Relaxed structures: HgI

The crystal structure of HgI was changed from I4/mmm to CsCl type, rocksalt, wurtzite or zinc blende. The composition was held, and the atoms and the lattice relaxed within each structure's symmetry.

HgI (I4/mmm), relaxed in LDA (SIESTA) (doubtful: it relaxed to a cell whose proportions differ from the given one's by over 8%):
{"group": "I4/mmm", "cell": {"a": 4.558, "c": 11.772}, "sites": [["Hg", "4e", 0, 0, 0.1114], ["I", "4e", 0, 0, 0.3519]]}

HgI (Pm-3m), unstable to distortion according to a learned potential, relaxed in r2SCAN+D3(BJ) (VASP):
{"group": "Pm-3m", "cell": {"a": 3.928}, "sites": [["Hg", "1a", 0, 0, 0], ["I", "1b", 0.5, 0.5, 0.5]]}

HgI (Pm-3m), unstable to distortion according to a learned potential, relaxed in rev-vdW-DF2 (Quantum ESPRESSO):
{"group": "Pm-3m", "cell": {"a": 3.938}, "sites": [["Hg", "1a", 0, 0, 0], ["I", "1b", 0.5, 0.5, 0.5]]}

HgI (Pm-3m), unstable to distortion according to a learned potential, relaxed in LDA (SIESTA):
{"group": "Pm-3m", "cell": {"a": 3.777}, "sites": [["Hg", "1a", 0, 0, 0], ["I", "1b", 0.5, 0.5, 0.5]]}

HgI (Fm-3m), unstable to distortion according to a learned potential, relaxed in r2SCAN+D3(BJ) (VASP):
{"group": "Fm-3m", "cell": {"a": 6.426}, "sites": [["Hg", "4a", 0, 0, 0], ["I", "4b", 0, 0, 0.5]]}

HgI (Fm-3m), unstable to distortion according to a learned potential, relaxed in LDA (SIESTA):
{"group": "Fm-3m", "cell": {"a": 6.206}, "sites": [["Hg", "4a", 0, 0, 0], ["I", "4b", 0, 0, 0.5]]}

HgI (P63mc), unstable to distortion according to a learned potential, relaxed in LDA (SIESTA) (doubtful: it relaxed to a cell whose proportions differ from the given one's by over 8%):
{"group": "P6_3mc", "cell": {"a": 3.899, "c": 9.862}, "sites": [["Hg", "2b", "1/3", "2/3", 0.042], ["I", "2b", "1/3", "2/3", 0.334]]}

HgI (F-43m), unstable to distortion according to a learned potential, relaxed in LDA (SIESTA):
{"group": "F-43m", "cell": {"a": 6.922}, "sites": [["Hg", "4a", 0, 0, 0], ["I", "4d", 0.25, 0.25, 0.75]]}
